Trigonal Y2PtPd3 from first principles

This crystal was derived from Y2IrNi3 (R-3m) by replacing Ni by Pd, then replacing Ir by Pt.

We optimised the atoms and lattice with plane-wave r2SCAN in our DFT code, keeping the symmetry. We then ran the hybrid HSE06 (our DFT code) on the result. For comparison we relaxed it with PBEsol (our DFT code) and the machine-learned potential MACE-MPA-0.

Computing times, on virtual CPUs of a shared AMD EPYC server
Method | k-points | One run
r2SCAN (our DFT code) | 8×8×8 | 38 s on 1 CPU
r2SCAN (GPAW) | 8×8×8 | not given
PBEsol (our DFT code) | 8×8×8 | 25 s on 1 CPU
TASK (VASP) | 8×8×8 | not given
rSCAN (GPAW) | 8×8×8 | not given
HSE06 (our DFT code) | 7×7×7 | 39 s on 6 CPUs
MACE-MPA-0 | n/a | under 1 s on 1 CPU
PBEsol+DMFT (w2dynamics) | 8×8×8 | not given
One run is the wall time to compute the 6-atom cell from scratch, at fixed geometry with those k-points, plus any analysis of its bands, orbitals and charges, which differs between methods. DMFT's k-points and times are for primitive cells, which can have fewer atoms, and one run covers its bands and all the iterations of its loop.

HSE06 tends to make a metal's bands too wide and its moments too large, so a GGA is often nearer to measurement. The density of states is a broadened average over interpolated bands, and can be 20% or more from the value at the Fermi level itself.

The crystal is trigonal (R-3m). Its primitive cell in JSON:
{"lattice_angstrom": [[2.6882, 1.552, 4.4651], [-2.6882, 1.552, 4.4651], [0.0, -3.1041, 4.4651]], "species": ["Pd", "Pd", "Pd", "Y", "Y", "Pt"], "fractional": [[0.0, 0.0, 0.5], [0.5, 0.0, 0.0], [0.0, 0.5, 0.0], [0.3748, 0.3748, 0.3748], [0.6252, 0.6252, 0.6252], [0.0, 0.0, 0.0]]}

Property | Method and value
Formation energy (eV/atom) | r2SCAN gives −0.925, PBEsol gives −0.896, MACE-MPA-0 gives −0.889
Volume per atom (Å³) | r2SCAN gives 18.63, PBEsol gives 18.16, MACE-MPA-0 gives 19.22
Bulk modulus (GPa) | PBEsol gives 149, MACE-MPA-0 gives 127
Density of states at E_F (states/eV per atom) | r2SCAN gives 0.47, HSE06 gives 0.37, PBEsol gives 0.51
Shear modulus (GPa) | PBEsol gives 58, MACE-MPA-0 gives 48
Debye temperature from elasticity (K) | PBEsol gives 298, MACE-MPA-0 gives 273
Highest phonon at Γ (cm⁻¹) | PBEsol gives 272, MACE-MPA-0 gives 240

It has no band gap in r2SCAN, and the states at the Fermi level are mainly Y d and Pd d. It has none in HSE06 either. Dynamical mean-field theory (PBEsol+DMFT in w2dynamics; U = 5.1 eV and J = 0.7 eV on Pd d) describes the paramagnet at 600 K. Such results depend on U and J. The paramagnet is a Fermi liquid. It has a mass enhancement of 1.0 and no large unscreened d moment.

At 0 K, PBEsol finds no imaginary vibration at the zone centre.